Relaxed structures from a DFT study of Mo on Be's site in BeO (P63mc)

They can include metastable forms and reference structures, such as a clean host or a free molecule. Learned potentials proposed many of the starting structures, and made any amorphous part.

A periodic cell (Be111MoO112, charge -3, atomic moments summing to 0.8 μB), relaxed in r2SCAN:
224
Lattice="-1.3454 11.6517 -4.3705 -9.4179 6.991 4.3705 9.4179 -2.3303 8.741" pbc="T T T"
O -1.348 8.513 -2.711
O 0.037 10.788 -2.679
O -2.679 10.868 -2.671
O -4.089 13.219 -2.701
Be -1.328 10.098 -2.173
Be -2.712 12.432 -2.156
O -0.084 3.577 -0.658
O -1.42 5.555 -0.533
O -2.709 7.8 -0.537
O 0.002 7.785 -0.529
O -4.046 10.099 -0.544
O -1.348 10.093 -0.515
O 1.36 10.089 -0.524
O -5.388 12.419 -0.534
O -2.727 12.416 -0.483
O -6.698 14.709 -0.535
Be -1.405 3.991 -0.002
Be 0.002 6.224 -0.012
Be -2.729 6.267 0.004
Be -4.042 8.564 -0.013
Be -1.346 8.556 -0.002
Be 1.352 8.553 -0.002
Be -5.374 10.875 -0.014
Be -2.694 10.872 -0.003
Be 0.002 10.901 -0.018
Be 2.686 10.872 -0.005
Be -6.723 13.187 0.002
Be -4.04 13.201 0.009
Be -8.053 15.51 -0.001
Be -5.378 15.527 -0.005
O -5.379 6.224 1.641
O -6.657 8.579 1.553
O -4.011 8.56 1.637
O 4.023 8.557 1.642
O -8.046 10.892 1.616
O -5.36 10.888 1.634
O 2.669 10.882 1.643
O -5.378 15.533 1.65
Be 1.229 0.788 1.696
O -4.055 3.893 1.652
O -1.381 3.926 1.657
O 1.346 3.901 1.668
O -2.705 6.236 1.657
O -0.001 6.221 1.651
O 2.7 6.221 1.656
O -1.341 8.543 1.654
O 1.343 8.542 1.653
O -2.685 10.874 1.658
O -0.005 10.862 1.669
O -9.421 13.188 1.659
O -6.718 13.201 1.65
O -4.041 13.214 1.661
O -1.361 13.214 1.664
O -8.06 15.497 1.661
O -0.102 1.631 1.896
Be -2.701 3.111 2.187
Be -0.019 3.138 2.212
Be 2.675 3.076 2.174
Be -4.046 5.444 2.193
Be 1.351 5.437 2.179
Be 4.037 5.424 2.187
Be -1.355 5.455 2.185
Be -5.356 7.778 2.195
Be -2.686 7.779 2.19
Be 0.002 7.767 2.182
Be 2.695 7.771 2.193
Be -6.717 10.098 2.163
Be -4.028 10.104 2.182
Be -1.342 10.1 2.182
Be 1.332 10.098 2.182
Be 4.017 10.105 2.194
Be -8.062 12.428 2.209
Be -5.378 12.429 2.187
Be -2.689 12.433 2.18
Be -0.009 12.43 2.159
Be -9.416 14.752 2.188
Be -6.723 14.752 2.189
Be -4.04 14.762 2.194
Be -8.063 17.074 2.176
O -7.503 7.505 3.55
O 4.038 0.764 3.836
O -2.682 3.105 3.845
O 2.675 3.09 3.834
O 5.368 3.085 3.83
O -6.594 5.3 3.806
O -3.991 5.422 3.835
O -1.337 5.448 3.84
O 1.34 5.44 3.837
O 4.006 5.386 3.831
O 5.228 7.649 3.788
O -5.218 7.768 3.827
O -2.642 7.771 3.84
O -0.001 7.766 3.837
O 2.645 7.758 3.835
O 6.271 9.961 3.771
O -6.663 10.135 3.792
O -4.011 10.108 3.834
O -1.351 10.096 3.84
O 1.3 10.095 3.837
O 3.89 10.105 3.832
O -5.367 12.442 3.834
O -2.693 12.427 3.832
O -0.008 12.427 3.828
O -8.03 12.499 3.843
O -6.711 14.773 3.84
O -4.036 14.763 3.836
O -0.008 3.148 3.884
O 1.344 0.767 3.951
Mo -9.237 8.452 4.1
Be 0.017 1.54 4.333
Be -5.382 6.195 4.346
Be 5.364 6.212 4.346
Be 4.047 8.526 4.34
Be -6.663 8.552 4.344
Be 2.655 1.525 4.353
Be 5.367 1.54 4.366
Be -1.345 3.892 4.382
Be 1.342 3.882 4.372
Be 4.015 3.859 4.359
Be -2.679 6.215 4.369
Be 0.005 6.213 4.369
Be 2.69 6.208 4.355
Be -8.305 6.366 4.387
Be -3.981 8.547 4.378
Be -1.329 8.545 4.373
Be 1.337 8.542 4.367
Be -8.097 10.832 4.374
Be -5.365 10.885 4.362
Be -2.689 10.879 4.368
Be -0.019 10.879 4.365
Be 2.627 10.876 4.373
Be 5.242 10.873 4.388
Be -6.715 13.222 4.374
Be -4.033 13.208 4.374
Be -1.349 13.199 4.364
Be 1.332 13.205 4.368
Be -5.377 15.545 4.378
Be -2.69 15.531 4.385
Be 7.148 8.834 4.454
O 6.698 -0.761 5.994
O 2.693 1.559 6.034
O 5.364 1.556 6.018
O -1.356 3.894 6.033
O 1.348 3.886 6.027
O 4.03 3.879 6.011
O 6.707 3.882 6.011
O -5.365 6.202 6.018
O -2.681 6.212 6.023
O 0.002 6.212 6.023
O 2.691 6.212 6.012
O 5.379 6.204 6.01
O -6.672 8.538 6.011
O -4.01 8.541 6.028
O -1.336 8.536 6.025
O 1.339 8.538 6.02
O 4.034 8.547 6.008
O -5.38 10.866 6.013
O -2.692 10.858 6.016
O -0.009 10.86 6.017
O 2.662 10.869 6.025
O -4.038 13.18 6.005
O -1.353 13.17 5.997
O 1.338 13.176 6.007
O -2.7 15.503 6.003
Be -0.008 3.102 6.547
Be 2.692 3.1 6.55
Be 4.045 5.436 6.535
Be 6.72 5.441 6.547
Be -5.386 7.752 6.55
Be 2.702 7.772 6.534
Be 5.398 7.772 6.511
Be 4.022 0.779 6.554
Be 6.719 0.771 6.553
Be 5.37 3.106 6.551
Be 8.052 3.116 6.564
Be -4.038 5.437 6.55
Be -1.342 5.439 6.569
Be 1.349 5.435 6.554
Be -2.688 7.763 6.558
Be 0.004 7.76 6.564
Be -4.043 10.087 6.551
Be -1.35 10.092 6.555
Be 1.334 10.091 6.556
Be 4.018 10.093 6.553
Be -2.696 12.418 6.554
Be -0.008 12.418 6.558
Be 2.679 12.421 6.562
Be -4.048 14.743 6.602
Be -1.349 14.744 6.565
O 4.014 0.783 8.207
O 6.686 0.806 8.204
O -0.01 3.1 8.188
O 2.693 3.104 8.19
O 5.361 3.122 8.204
O -4.029 5.438 8.2
O -1.338 5.441 8.217
O 1.347 5.436 8.199
O 4.043 5.436 8.178
O -2.695 7.765 8.196
O 0 7.761 8.21
O 2.694 7.777 8.175
O -1.352 10.086 8.198
O 1.343 10.084 8.2
O -2.71 12.377 8.197
O 0.013 12.372 8.207
O -1.339 14.582 8.156
Be 5.358 1.567 8.74
Be 1.341 3.857 8.715
Be 4.023 3.892 8.741
Be -2.693 6.217 8.747
Be 2.713 6.227 8.697
Be -1.359 8.541 8.735
Be 1.353 8.541 8.733
Be -2.71 10.857 8.734
Be 0.001 10.852 8.747
Be -1.351 13.149 8.74
Be 0.008 6.21 8.777
O 1.352 3.815 10.313
O 0.035 6.222 10.425
O -1.386 8.562 10.351
Be 1.477 5.356 10.826
Be -0.003 7.848 10.929
Be 2.696 3.083 10.965
Be -1.39 5.378 10.999

A periodic cell (Be51MoO52, charge +4), relaxed in HSE06:
104
Lattice="6.7271 6.991 0 -2.6908 9.3213 0 4.0363 2.3303 8.741" pbc="T T T"
Be 0.015 6.204 0.009
Be 2.688 6.238 0.009
Be 1.324 8.533 0.01
Be 2.698 10.89 0.008
Be 1.357 13.19 0.011
Be 4.019 13.202 0.008
Be 1.502 4.022 0.064
Be 5.329 6.018 0.064
Be -1.307 8.335 0.067
Be 3.834 8.614 0.066
Be 0.198 10.925 0.065
Be 5.235 11.02 0.066
O 6.723 8.546 1.568
O 1.353 3.894 1.661
O 4.029 3.875 1.687
O 0.002 6.211 1.653
O 2.692 6.222 1.658
O 5.365 6.204 1.662
O -1.342 8.528 1.658
O 1.338 8.544 1.653
O 4.019 8.549 1.658
O 0.013 10.87 1.663
O 2.703 10.874 1.655
O 5.375 10.893 1.658
O 4.031 13.214 1.655
Be 2.682 3.097 2.201
Be 4.003 5.437 2.185
Be 1.347 5.479 2.204
Be 0.026 7.741 2.215
Be 2.652 7.767 2.211
Be 1.385 10.077 2.204
Be 4.029 10.107 2.224
Be 2.714 12.414 2.173
Be 5.38 12.469 2.209
Be 4.037 14.744 2.218
Be 5.216 7.684 2.265
Be -1.185 9.993 2.266
Be 6.72 10.29 2.266
O 1.34 5.444 3.833
O 0 7.767 3.844
O 2.688 7.771 3.839
O 5.38 7.767 3.827
O 8.075 7.762 3.828
O 1.347 10.089 3.832
O 4.038 10.094 3.841
O 6.724 10.105 3.827
O 5.384 12.431 3.838
O 4.042 14.761 3.836
O 2.689 3.105 3.865
O 4.035 5.437 3.863
O 2.693 12.426 3.863
Be 4.041 3.882 4.059
Be 2.655 6.238 4.349
Be 2.69 10.835 4.347
Be 4.071 13.22 4.347
Be 1.32 3.914 4.357
Be 5.417 6.222 4.357
Be 1.34 8.537 4.38
Be 4.023 8.55 4.387
Be 6.728 8.549 4.371
Be 0.011 10.839 4.357
Be 5.364 10.885 4.386
Be 6.723 13.213 4.38
Be 5.391 15.519 4.388
O 2.678 6.225 6.007
O 5.398 6.221 6.006
O 1.341 8.549 6.029
O 4.038 8.539 6.024
O 6.731 8.549 6.012
O 9.413 8.529 6.006
O 2.686 10.858 6.006
O 5.375 10.877 6.024
O 8.057 10.886 6.005
O 4.05 13.212 6.008
O 6.731 13.207 6.029
O 5.379 15.532 6.029
Be 2.611 3.064 6.293
O 4.034 3.884 6.33
Be 4.035 5.525 6.285
Be 2.763 12.385 6.272
Be 8.051 7.749 6.546
Be 2.683 7.794 6.546
Be 5.389 7.792 6.544
Be 1.341 10.079 6.536
Be 4.05 10.08 6.545
Be 6.701 10.095 6.543
Be 5.407 12.421 6.546
Be 8.058 12.444 6.536
Be 4.055 14.762 6.538
Be 6.728 14.758 6.553
O 6.718 5.419 8.226
O 4.042 5.62 8.222
O 8.048 7.735 8.217
O 2.674 7.802 8.21
O 5.401 7.789 8.205
O 9.256 10.006 8.219
O 4.043 10.07 8.204
O 6.697 10.102 8.204
O 2.848 12.34 8.227
O 5.42 12.424 8.212
O 8.095 12.425 8.218
O 6.724 14.76 8.222
O 8.061 17.11 8.22
Mo 4.033 3.88 8.525

A periodic cell (Be51MoO52, charge +3, net moment 1 μB), relaxed in HSE06:
104
Lattice="6.7271 6.991 0 -2.6908 9.3213 0 4.0363 2.3303 8.741" pbc="T T T"
Be 0.012 6.215 0.011
Be 2.694 6.237 0.009
Be 1.329 8.533 0.009
Be 3.876 8.58 0.05
Be 0.156 10.89 0.048
Be 2.699 10.883 0.009
Be 1.354 13.184 0.01
Be 4.016 13.217 0.008
Be 1.492 4.027 0.067
Be 5.329 6.063 0.052
Be -1.308 8.393 0.051
Be 5.246 11.029 0.068
O 6.724 8.536 1.64
O 1.356 3.895 1.667
O 4.032 3.877 1.675
O 0.001 6.215 1.653
O 2.693 6.219 1.659
O 5.369 6.205 1.664
O -1.345 8.533 1.656
O 1.342 8.543 1.651
O 4.028 8.549 1.651
O 0.007 10.871 1.655
O 2.699 10.873 1.652
O 5.374 10.893 1.663
O 4.032 13.21 1.655
Be 2.688 3.097 2.195
Be 4.016 5.441 2.185
Be 1.343 5.469 2.205
Be 5.305 7.734 2.228
Be 0.015 7.757 2.207
Be 2.67 7.769 2.202
Be -1.277 10.049 2.228
Be 1.367 10.081 2.198
Be 4.028 10.103 2.215
Be 6.721 10.201 2.243
Be 2.709 12.417 2.174
Be 5.383 12.459 2.209
Be 4.038 14.748 2.206
O 1.341 5.442 3.835
O 0.001 7.766 3.843
O 2.689 7.771 3.835
O 5.382 7.769 3.828
O 8.072 7.763 3.829
O 1.346 10.092 3.831
O 4.038 10.093 3.839
O 6.725 10.101 3.831
O 5.383 12.43 3.84
O 4.042 14.759 3.835
O 2.691 3.103 3.856
O 4.035 5.429 3.872
O 2.692 12.425 3.852
Be 4.04 3.87 4.115
Be 2.657 6.238 4.344
Be 5.417 6.227 4.346
Be 1.326 3.903 4.359
Be 1.34 8.541 4.373
Be 4.03 8.545 4.377
Be 6.729 8.546 4.372
Be 0.004 10.843 4.357
Be 2.69 10.845 4.353
Be 5.37 10.881 4.379
Be 4.059 13.213 4.355
Be 6.723 13.211 4.375
Be 5.39 15.525 4.376
O 2.678 6.226 6.003
O 5.401 6.222 6.002
O 1.34 8.547 6.025
O 4.039 8.536 6.022
O 6.73 8.546 6.016
O 9.408 8.521 6.003
O 2.689 10.852 6.004
O 5.375 10.874 6.022
O 8.056 10.882 6.004
O 4.052 13.206 6.008
O 6.736 13.206 6.027
O 5.378 15.526 6.026
O 4.032 3.887 6.328
Be 4.037 5.525 6.273
Be 2.582 3.04 6.418
Be 2.795 12.36 6.424
Be 8.053 7.742 6.548
Be 2.682 7.796 6.547
Be 5.39 7.791 6.547
Be 1.339 10.081 6.54
Be 4.048 10.077 6.546
Be 6.701 10.095 6.543
Be 5.41 12.421 6.544
Be 8.063 12.436 6.537
Be 4.052 14.755 6.539
Be 6.728 14.757 6.553
O 6.706 5.412 8.221
O 4.044 5.703 8.245
O 8.047 7.726 8.216
O 2.667 7.816 8.208
O 5.407 7.802 8.208
O 9.236 9.97 8.174
O 4.044 10.071 8.205
O 6.696 10.102 8.203
O 2.865 12.308 8.172
O 5.425 12.422 8.207
O 8.11 12.419 8.215
O 6.725 14.755 8.218
O 8.06 17.108 8.216
Mo 4.026 3.959 8.471

A periodic cell (Be51MoO52, charge +2, net moment 2 μB), relaxed in HSE06:
104
Lattice="6.7271 6.991 0 -2.6908 9.3213 0 4.0363 2.3303 8.741" pbc="T T T"
Be 1.43 3.995 0.037
Be 5.306 6.085 0.038
Be 0.011 6.211 0.006
Be 2.686 6.228 0.008
Be -1.292 8.415 0.035
Be 1.333 8.535 0.007
Be 3.892 8.562 0.035
Be 0.147 10.875 0.038
Be 2.717 10.884 0.009
Be 5.309 11.001 0.035
Be 1.339 13.178 0.01
Be 4.015 13.222 0.009
O -1.345 8.54 1.649
O 4.03 8.547 1.649
O 5.383 10.885 1.649
O 1.35 3.886 1.656
O 4.03 3.876 1.665
O 0 6.214 1.65
O 2.693 6.217 1.657
O 5.369 6.21 1.657
O 1.341 8.544 1.651
O 6.726 8.545 1.731
O 0.006 10.871 1.657
O 2.7 10.877 1.655
O 4.029 13.212 1.655
Be 2.693 3.104 2.2
Be 4.02 5.431 2.196
Be 1.344 5.454 2.195
Be 5.335 7.747 2.233
Be 0.01 7.759 2.2
Be 2.676 7.767 2.198
Be -1.305 10.069 2.234
Be 1.362 10.087 2.195
Be 4.036 10.103 2.2
Be 6.724 10.149 2.233
Be 2.694 12.426 2.188
Be 5.383 12.446 2.197
Be 4.035 14.755 2.198
O 1.342 5.442 3.83
O 0 7.767 3.838
O 2.689 7.771 3.834
O 5.375 7.766 3.843
O 8.076 7.761 3.844
O 1.346 10.093 3.829
O 4.039 10.096 3.833
O 6.724 10.105 3.844
O 5.384 12.43 3.833
O 4.039 14.761 3.83
O 2.695 3.109 3.864
O 4.034 5.428 3.863
O 2.684 12.431 3.861
Be 4.037 3.882 4.285
Be 1.328 3.901 4.359
Be 2.671 6.229 4.354
Be 5.399 6.219 4.359
Be 1.341 8.542 4.37
Be 4.029 8.546 4.374
Be 6.727 8.547 4.373
Be 0.004 10.852 4.359
Be 2.691 10.852 4.351
Be 5.373 10.881 4.374
Be 4.055 13.213 4.351
Be 6.726 13.21 4.37
Be 5.386 15.525 4.376
O 2.675 6.236 6
O 5.403 6.228 6.002
O 4.038 8.538 6.021
O 9.406 8.521 6.002
O 1.337 8.553 6.022
O 6.731 8.551 6.019
O 2.692 10.85 5.999
O 5.372 10.878 6.021
O 8.048 10.888 6.002
O 4.061 13.208 6
O 6.736 13.209 6.022
O 5.378 15.525 6.025
O 4.034 3.884 6.243
Be 4.037 5.569 6.446
Be 9.302 10.034 6.446
Be 2.803 12.362 6.445
Be 8.053 7.742 6.548
Be 2.676 7.797 6.546
Be 5.393 7.789 6.546
Be 1.338 10.091 6.539
Be 4.046 10.077 6.545
Be 6.7 10.099 6.546
Be 5.413 12.426 6.546
Be 8.068 12.441 6.539
Be 4.046 14.755 6.541
Be 6.727 14.759 6.553
O 4.04 5.711 8.146
O 9.173 9.959 8.146
O 2.928 12.293 8.147
O 6.703 5.406 8.215
O 8.036 7.715 8.21
O 2.662 7.823 8.207
O 5.404 7.8 8.206
O 4.052 10.062 8.202
O 6.684 10.099 8.204
O 5.444 12.425 8.208
O 8.112 12.42 8.212
O 6.726 14.759 8.214
O 8.057 17.128 8.214
Mo 4.036 3.879 8.489

A periodic cell (Be51MoO52, charge +1, net moment 1 μB), relaxed in HSE06:
104
Lattice="6.7271 6.991 0 -2.6908 9.3213 0 4.0363 2.3303 8.741" pbc="T T T"
Be 1.407 3.981 0.027
Be 5.293 6.093 0.032
Be 0.011 6.213 0.004
Be 2.684 6.225 0.006
Be -1.285 8.465 0.024
Be 1.328 8.54 0.004
Be 3.894 8.549 0.028
Be 0.126 10.864 0.028
Be 2.728 10.884 0.01
Be 5.354 10.984 0.024
Be 1.334 13.17 0.011
Be 4.021 13.23 0.01
O -1.342 8.543 1.65
O 4.028 8.545 1.65
O 1.352 3.886 1.658
O 4.033 3.875 1.665
O 0.002 6.214 1.651
O 2.694 6.217 1.658
O 5.367 6.209 1.657
O 1.341 8.546 1.652
O 0.008 10.873 1.659
O 2.703 10.879 1.657
O 5.386 10.886 1.65
O 4.031 13.215 1.656
O 6.724 8.543 1.78
Be 2.692 3.103 2.2
Be 1.345 5.446 2.192
Be 4.024 5.428 2.202
Be 0.005 7.764 2.196
Be 2.68 7.768 2.196
Be 5.361 7.761 2.231
Be -1.337 10.086 2.218
Be 1.357 10.092 2.192
Be 4.043 10.102 2.193
Be 6.723 10.113 2.218
Be 2.692 12.43 2.195
Be 5.384 12.441 2.193
Be 4.036 14.762 2.191
O 1.345 5.444 3.83
O 0.001 7.767 3.838
O 2.688 7.772 3.835
O 1.349 10.094 3.829
O 4.041 10.096 3.832
O 5.385 12.432 3.832
O 4.039 14.762 3.828
O 2.695 3.108 3.862
O 4.035 5.426 3.86
O 5.369 7.763 3.854
O 8.079 7.758 3.851
O 6.723 10.111 3.85
O 2.685 12.432 3.857
Be 1.33 3.898 4.357
Be 4.036 3.881 4.364
Be 2.679 6.225 4.358
Be 5.394 6.216 4.365
Be 1.342 8.545 4.371
Be 4.031 8.545 4.376
Be 6.728 8.547 4.367
Be 0.002 10.855 4.357
Be 2.693 10.86 4.355
Be 5.376 10.881 4.373
Be 4.051 13.213 4.354
Be 6.729 13.209 4.37
Be 5.385 15.528 4.375
O 2.676 6.239 6
O 5.408 6.229 6.001
O 4.038 8.54 6.024
O 9.405 8.515 5.996
O 1.339 8.556 6.023
O 6.732 8.552 6.019
O 2.693 10.85 5.998
O 5.369 10.88 6.021
O 8.042 10.889 5.996
O 4.067 13.21 5.994
O 6.741 13.21 6.022
O 5.381 15.522 6.024
O 4.033 3.881 6.157
Be 4.039 5.563 6.494
Be 8.053 7.739 6.548
Be 9.302 10.034 6.454
Be 1.339 10.101 6.545
Be 6.698 10.101 6.547
Be 2.801 12.366 6.489
Be 8.079 12.436 6.544
Be 4.044 14.752 6.547
Be 2.678 7.795 6.552
Be 5.394 7.785 6.551
Be 4.042 10.081 6.551
Be 5.412 12.431 6.551
Be 6.73 14.759 6.556
O 4.062 5.75 8.133
O 9.101 9.918 8.122
O 2.977 12.294 8.13
O 6.713 5.409 8.214
O 8.028 7.699 8.209
O 2.66 7.829 8.208
O 5.408 7.808 8.206
O 4.051 10.06 8.204
O 6.665 10.1 8.204
O 5.46 12.429 8.21
O 8.122 12.415 8.211
O 6.733 14.761 8.214
O 8.056 17.138 8.213
Mo 3.977 3.845 8.459

A periodic cell (Be51MoO52), relaxed in HSE06:
104
Lattice="6.7271 6.991 0 -2.6908 9.3213 0 4.0363 2.3303 8.741" pbc="T T T"
Be 1.384 3.988 0.022
Be 5.292 6.137 0.023
Be 0.011 6.212 0
Be 2.691 6.235 0.001
Be -1.28 8.469 0.02
Be 1.33 8.544 0
Be 3.929 8.536 0.02
Be 0.114 10.848 0.023
Be 2.733 10.885 0.007
Be 5.353 10.996 0.021
Be 1.324 13.173 0.008
Be 4.012 13.248 0.007
O 1.352 3.898 1.656
O 4.03 3.879 1.659
O 0.001 6.218 1.653
O 2.694 6.225 1.656
O 5.366 6.212 1.657
O -1.342 8.542 1.652
O 1.339 8.551 1.653
O 4.025 8.553 1.653
O 0.011 10.875 1.657
O 2.702 10.884 1.656
O 5.381 10.896 1.654
O 4.027 13.221 1.656
O 6.726 8.551 1.803
Be 2.688 3.107 2.195
Be 1.345 5.45 2.19
Be 4.027 5.436 2.198
Be 0.002 7.771 2.194
Be 2.685 7.776 2.192
Be 5.383 7.779 2.201
Be -1.352 10.104 2.202
Be 1.353 10.099 2.19
Be 4.045 10.105 2.188
Be 6.726 10.1 2.202
Be 2.689 12.435 2.193
Be 5.381 12.444 2.192
Be 4.032 14.772 2.187
O 2.69 3.111 3.846
O 1.344 5.45 3.828
O 4.032 5.436 3.847
O 0.001 7.771 3.839
O 2.686 7.779 3.833
O 1.349 10.1 3.828
O 4.042 10.102 3.832
O 2.688 12.435 3.844
O 5.385 12.439 3.832
O 4.038 14.768 3.827
O 5.367 7.769 3.852
O 8.081 7.761 3.853
O 6.723 10.12 3.852
Be 1.335 3.899 4.363
Be 4.033 3.886 4.387
Be 2.682 6.228 4.359
Be 5.387 6.223 4.362
Be 4.034 8.548 4.373
Be 1.342 8.553 4.371
Be 6.727 8.553 4.359
Be -0.001 10.868 4.362
Be 2.693 10.87 4.356
Be 5.379 10.886 4.372
Be 4.044 13.217 4.356
Be 6.73 13.213 4.371
Be 5.382 15.537 4.375
O 2.672 6.246 5.993
O 5.406 6.235 5.997
O 4.036 8.544 6.022
O 9.407 8.523 5.996
O 1.335 8.562 6.021
O 6.732 8.558 6.017
O 2.692 10.851 5.991
O 5.37 10.885 6.021
O 8.046 10.897 5.996
O 4.066 13.216 5.991
O 6.74 13.215 6.021
O 5.377 15.526 6.024
O 4.036 3.889 6.064
Be 4.037 5.549 6.52
Be 1.337 10.117 6.549
Be 9.324 10.052 6.52
Be 2.781 12.381 6.516
Be 8.086 12.437 6.549
Be 2.676 7.797 6.554
Be 5.395 7.787 6.551
Be 8.059 7.752 6.551
Be 4.039 10.088 6.553
Be 6.709 10.109 6.55
Be 5.406 12.436 6.553
Be 4.03 14.751 6.55
Be 6.726 14.765 6.556
O 4.038 5.838 8.122
O 9.069 9.905 8.121
O 3.034 12.238 8.119
O 6.699 5.405 8.214
O 8.025 7.695 8.209
O 5.418 7.824 8.205
O 2.645 7.852 8.208
O 4.06 10.047 8.204
O 6.662 10.11 8.204
O 5.472 12.434 8.209
O 8.118 12.428 8.211
O 6.727 14.766 8.212
O 8.054 17.14 8.213
Mo 4.034 3.89 8.384

A periodic cell (Be51MoO52, charge -1, net moment 5 μB), relaxed in HSE06:
104
Lattice="6.7271 6.991 0 -2.6908 9.3213 0 4.0363 2.3303 8.741" pbc="T T T"
Mo 0.011 1.56 0.09
O 4.028 3.877 1.648
O 0 6.218 1.647
O 1.339 8.549 1.647
O 2.706 10.882 1.65
O 4.027 13.225 1.649
O 1.344 3.901 1.663
O 2.693 6.226 1.652
O 5.362 6.217 1.664
O -1.335 8.546 1.659
O 4.025 8.549 1.66
O 0.012 10.867 1.664
O 5.385 10.9 1.661
O 6.723 8.554 2.127
Be 2.682 3.103 2.179
Be 4.027 5.433 2.181
Be 1.345 5.45 2.176
Be 0.001 7.769 2.18
Be 2.685 7.778 2.179
Be 1.357 10.098 2.175
Be 4.051 10.102 2.18
Be 2.688 12.435 2.176
Be 5.379 12.446 2.179
Be 4.032 14.78 2.174
Be 5.349 7.763 2.274
Be -1.323 10.086 2.271
Be 6.723 10.139 2.275
O 2.682 3.106 3.834
O 4.028 5.431 3.832
O 1.345 5.457 3.818
O 0.004 7.765 3.832
O 2.681 7.78 3.827
O 1.358 10.095 3.816
O 4.047 10.099 3.832
O 2.691 12.432 3.824
O 5.379 12.446 3.825
O 4.038 14.774 3.819
O 5.328 7.749 3.91
O 8.118 7.739 3.906
O 6.719 10.166 3.911
Be 2.68 6.23 4.348
Be 6.727 8.555 4.347
Be 2.697 10.865 4.345
Be 4.042 13.224 4.343
Be 1.341 3.915 4.375
Be 4.03 3.882 4.363
Be 5.38 6.211 4.373
Be 1.342 8.548 4.362
Be 4.019 8.547 4.395
Be 0.017 10.864 4.372
Be 5.37 10.901 4.394
Be 6.727 13.212 4.362
Be 5.391 15.526 4.387
O 4.036 3.889 6.018
O 2.667 6.244 5.968
O 5.414 6.225 5.986
O 1.336 8.549 6.006
O 4.028 8.545 6.035
O 9.425 8.523 5.985
O 6.735 8.56 6.021
O 2.688 10.844 5.965
O 5.359 10.893 6.033
O 8.053 10.911 5.988
O 4.065 13.225 5.963
O 6.729 13.215 6.006
O 5.387 15.524 6.022
Be 2.63 3.079 6.507
Be 4.036 5.516 6.501
Be 1.342 10.103 6.535
Be 2.755 12.395 6.488
Be 8.077 12.444 6.536
Be 4.039 14.755 6.539
Be 2.677 7.782 6.561
Be 5.395 7.778 6.556
Be 8.071 7.761 6.551
Be 4.028 10.095 6.567
Be 6.717 10.114 6.555
Be 5.389 12.444 6.56
Be 6.728 14.761 6.554
O 4.032 5.848 8.031
O 9.064 9.903 8.036
O 3.047 12.227 8.016
O 6.729 5.426 8.184
O 8.04 7.706 8.203
O 2.644 7.835 8.207
O 5.424 7.819 8.206
O 4.053 10.046 8.208
O 6.666 10.117 8.203
O 5.457 12.444 8.208
O 8.084 12.448 8.182
O 6.728 14.764 8.204
O 8.059 17.099 8.181
Be 5.391 6.259 8.721
Be 4.044 8.538 8.73
Be 9.373 8.521 8.723
Be 6.734 8.566 8.731
Be 2.718 10.851 8.721
Be 5.366 10.879 8.73
Be 8.028 10.873 8.721
Be 4.079 13.189 8.724
Be 6.756 13.214 8.735
Be 9.411 13.264 8.724
Be 5.367 15.516 8.73
Be 8.055 15.567 8.734

A periodic cell (Be51MoO52, charge -2, net moment 2 μB), relaxed in HSE06:
104
Lattice="6.7271 6.991 0 -2.6908 9.3213 0 4.0363 2.3303 8.741" pbc="T T T"
Be 1.374 3.938 0.006
Be 5.338 6.187 0.01
Be -1.324 8.502 0.007
Be 3.962 8.554 0.009
Be 0.066 10.866 0.012
Be 2.729 10.891 0.002
Be 5.366 10.946 0.011
Be 1.336 13.179 0.001
Be 4.01 13.236 0.002
O 1.36 3.903 1.665
O 4.036 3.881 1.662
O 0.002 6.208 1.658
O 2.699 6.233 1.658
O 5.37 6.208 1.668
O -1.344 8.53 1.666
O 1.329 8.553 1.659
O 4.014 8.562 1.666
O 0.018 10.88 1.668
O 2.701 10.885 1.664
O 5.373 10.897 1.668
O 4.028 13.216 1.663
O 6.726 8.552 1.793
Be 2.686 3.106 2.188
Be 1.351 5.445 2.183
Be 4.034 5.443 2.189
Be -0.005 7.768 2.186
Be 2.685 7.782 2.186
Be 5.394 7.787 2.167
Be -1.364 10.11 2.165
Be 1.347 10.103 2.187
Be 4.045 10.105 2.19
Be 6.728 10.088 2.168
Be 2.691 12.435 2.193
Be 5.381 12.437 2.189
Be 4.03 14.773 2.185
O 2.682 3.108 3.83
O 4.032 5.446 3.829
O 1.345 5.452 3.826
O 0.001 7.77 3.837
O 2.685 7.78 3.834
O 5.368 7.772 3.849
O 8.079 7.761 3.846
O 1.349 10.099 3.829
O 4.041 10.101 3.839
O 6.722 10.12 3.849
O 2.696 12.429 3.83
O 5.386 12.438 3.835
O 4.037 14.766 3.829
Be 1.338 3.895 4.37
Be 4.032 3.888 4.385
Be 2.688 6.224 4.37
Be 5.382 6.225 4.371
Be 4.038 8.545 4.379
Be 1.343 8.553 4.376
Be 6.728 8.554 4.358
Be -0.005 10.874 4.369
Be 2.691 10.875 4.372
Be 5.382 10.884 4.38
Be 4.039 13.215 4.371
Be 6.731 13.212 4.376
Be 5.38 15.542 4.375
O 4.034 3.895 5.966
O 2.669 6.246 5.988
O 5.412 6.239 5.992
O 4.037 8.539 6.024
O 9.407 8.521 5.989
O 1.335 8.557 6.012
O 6.734 8.562 6.019
O 2.692 10.844 5.99
O 5.366 10.886 6.024
O 8.04 10.902 5.991
O 4.069 13.218 5.987
O 6.736 13.216 6.013
O 5.381 15.529 6.014
Be 4.041 5.506 6.593
Be 2.676 7.783 6.571
Be 5.398 7.776 6.572
Be 8.069 7.76 6.567
Be 1.335 10.133 6.561
Be 4.028 10.09 6.576
Be 6.717 10.117 6.571
Be 9.361 10.072 6.597
Be 2.745 12.399 6.596
Be 5.394 12.442 6.572
Be 8.098 12.43 6.558
Be 4.019 14.745 6.559
Be 6.726 14.766 6.555
O 4.036 5.972 8.125
O 8.939 9.85 8.126
O 3.168 12.161 8.122
O 6.749 5.429 8.202
O 8.036 7.676 8.211
O 5.456 7.837 8.212
O 2.622 7.854 8.212
O 4.052 10.003 8.213
O 6.624 10.137 8.211
O 5.493 12.453 8.214
O 8.079 12.459 8.202
O 6.728 14.764 8.21
O 8.047 17.079 8.201
Mo 4.043 3.875 8.286
Be 4.05 8.51 8.731
Be 6.753 8.584 8.73
Be 5.334 10.887 8.731
